Tetragonal Cs2CaMgP2 from first principles

This crystal was built from Cs2CaMgBi2 (P-4m2) by replacing Bi by P.

r2SCAN: meta-GGA DFT (our DFT code), gave the structure
HSE06: hybrid DFT (our DFT code), at the r2SCAN geometry

Computing times, on virtual CPUs of a shared AMD EPYC server
Method | k-points | One run
r2SCAN (our DFT code) | 5×5×3 | 19 s on 1 CPU
r2SCAN+D3(BJ) (VASP) | 5×5×3 | not given
mTASK (VASP) | 5×5×3 | not given
r2SCAN0 (VASP) | 3×3×2 | not given
HSE06 (our DFT code) | 3×3×2 | 32 s on 1 CPU
One run is the wall time to compute the 6-atom cell from scratch, at fixed geometry with those k-points, plus any analysis of its bands, orbitals and charges, which differs between methods.

The formation energy's elemental references include orthorhombic P. For the thermal conductivity, force constants were fitted to randomly displaced supercells, with k-meshes of their own, for the phonons' Boltzmann equation with three-phonon, four-phonon and isotope scattering. The crystal is perfect, ordered and at its 0 K volume, and conduction and scattering by electrons are left out. With r2SCAN or PBEsol, half of about 90 measured crystals came within a fifth and nine in ten within a factor of 2, not counting the softest and most anharmonic, for which no value is given. Heat that tunnels between modes is added, by Wigner's formula. A random alloy can conduct several times less than an ordered one, and tens of times less if its masses differ widely. A learned potential lacks long-range dipole forces, and is typically 10 to 25% from DFT.

The crystal is tetragonal, P-4m2 (No. 115), with a = 4.799 Å, c = 8.309 Å. Its sites are Mg 1b (1/2, 1/2, 0); Ca 1a (0, 0, 0); Cs 2g (0, 1/2, 0.364); P 2g (1/2, 0, 0.171).

At 0 K, r2SCAN finds no imaginary vibration at the zone centre.

Property | Method and value
Band gap (eV) | r2SCAN gives 1.81, HSE06 gives 2.13
Formation energy (eV/atom) | r2SCAN gives −0.869
Volume per atom (Å³) | r2SCAN gives 31.89
Mean lattice thermal conductivity at 300 K (W/(m K)) | r2SCAN gives 1.47

In r2SCAN the gap is indirect; the valence edge is mainly P p; the conduction edge is mainly Cs d and Mg s. mTASK in the program VASP disagrees on the band gap, giving 3.51 eV. r2SCAN0 typically makes a semiconductor's gap 0.7 eV too wide. The hybrid r2SCAN0 in the program VASP disagrees on the band gap, giving 2.99 eV.